Relaxed structures: Hf3Ru2Cu

In Hf3Ru2Cu, every Cu atom was replaced by Fe, Pd or Au. Each began in the structure of Hf3Ru2Cu, and the atoms and the lattice relaxed within its symmetry.

Hf3Ru2Cu (P4/mmm), relaxed in SG4 (VASP):
{"group": "P4/mmm", "cell": {"a": 3.19, "c": 9.721}, "sites": [["Cu", "1d", 0.5, 0.5, 0.5], ["Hf", "1a", 0, 0, 0], ["Hf", "2g", 0, 0, 0.3317], ["Ru", "2h", 0.5, 0.5, 0.1669]]}

Hf3Ru2Cu (P4/mmm), relaxed in HSE06 (our DFT code):
{"group": "P4/mmm", "cell": {"a": 3.214, "c": 9.859}, "sites": [["Cu", "1d", 0.5, 0.5, 0.5], ["Hf", "1a", 0, 0, 0], ["Hf", "2g", 0, 0, 0.3307], ["Ru", "2h", 0.5, 0.5, 0.1657]]}

Hf3Ru2Fe (P4/mmm), spin-polarized, relaxed in PBEsol (our DFT code):
{"group": "P4/mmm", "cell": {"a": 3.179, "c": 9.5}, "sites": [["Fe", "1d", 0.5, 0.5, 0.5], ["Hf", "1a", 0, 0, 0], ["Hf", "2g", 0, 0, 0.3393], ["Ru", "2h", 0.5, 0.5, 0.1693]]}

Hf3Ru2Fe (P4/mmm), spin-polarized, relaxed in r2SCAN+rVV10 (our DFT code):
{"group": "P4/mmm", "cell": {"a": 3.198, "c": 9.54}, "sites": [["Fe", "1d", 0.5, 0.5, 0.5], ["Hf", "1a", 0, 0, 0], ["Hf", "2g", 0, 0, 0.3395], ["Ru", "2h", 0.5, 0.5, 0.1686]]}

Hf3Ru2Pd (P4/mmm), relaxed in r2SCAN+rVV10 (our DFT code):
{"group": "P4/mmm", "cell": {"a": 3.198, "c": 10.039}, "sites": [["Hf", "1a", 0, 0, 0], ["Hf", "2g", 0, 0, 0.3242], ["Pd", "1d", 0.5, 0.5, 0.5], ["Ru", "2h", 0.5, 0.5, 0.1636]]}

Hf3Ru2Au (P4/mmm), relaxed in PBEsol (our DFT code):
{"group": "P4/mmm", "cell": {"a": 3.2, "c": 10.192}, "sites": [["Au", "1d", 0.5, 0.5, 0.5], ["Hf", "1a", 0, 0, 0], ["Hf", "2g", 0, 0, 0.3171], ["Ru", "2h", 0.5, 0.5, 0.1597]]}

Hf3Ru2Au (P4/mmm), relaxed in SG4 (VASP):
{"group": "P4/mmm", "cell": {"a": 3.199, "c": 10.166}, "sites": [["Au", "1d", 0.5, 0.5, 0.5], ["Hf", "1a", 0, 0, 0], ["Hf", "2g", 0, 0, 0.3177], ["Ru", "2h", 0.5, 0.5, 0.1599]]}

Hf3Ru2Au (P4/mmm), relaxed in r2SCAN+rVV10 (our DFT code):
{"group": "P4/mmm", "cell": {"a": 3.212, "c": 10.211}, "sites": [["Au", "1d", 0.5, 0.5, 0.5], ["Hf", "1a", 0, 0, 0], ["Hf", "2g", 0, 0, 0.318], ["Ru", "2h", 0.5, 0.5, 0.1601]]}

Hf3Ru2Au (P4/mmm), relaxed in HSE06 (our DFT code):
{"group": "P4/mmm", "cell": {"a": 3.206, "c": 10.406}, "sites": [["Au", "1d", 0.5, 0.5, 0.5], ["Hf", "1a", 0, 0, 0], ["Hf", "2g", 0, 0, 0.314], ["Ru", "2h", 0.5, 0.5, 0.1584]]}

Hf3Ru2Au (P4/mmm), held on the lattice of Hf3Ru2Cu, relaxed in r2SCAN (our DFT code):
{"group": "P4/mmm", "cell": {"a": 3.212, "c": 9.79}, "sites": [["Au", "1d", 0.5, 0.5, 0.5], ["Hf", "1a", 0, 0, 0], ["Hf", "2g", 0, 0, 0.3208], ["Ru", "2h", 0.5, 0.5, 0.1617]]}

Hf3Ru2Au (P4/mmm), held on the lattice of Hf3Ru2Cu, relaxed in PBEsol (our DFT code):
{"group": "P4/mmm", "cell": {"a": 3.192, "c": 9.716}, "sites": [["Au", "1d", 0.5, 0.5, 0.5], ["Hf", "1a", 0, 0, 0], ["Hf", "2g", 0, 0, 0.3207], ["Ru", "2h", 0.5, 0.5, 0.1614]]}

Hf3Ru2Au (P4/mmm), held on the lattice of Hf3Ru2Cu, relaxed in r2SCAN+rVV10 (our DFT code):
{"group": "P4/mmm", "cell": {"a": 3.202, "c": 9.75}, "sites": [["Au", "1d", 0.5, 0.5, 0.5], ["Hf", "1a", 0, 0, 0], ["Hf", "2g", 0, 0, 0.321], ["Ru", "2h", 0.5, 0.5, 0.1617]]}
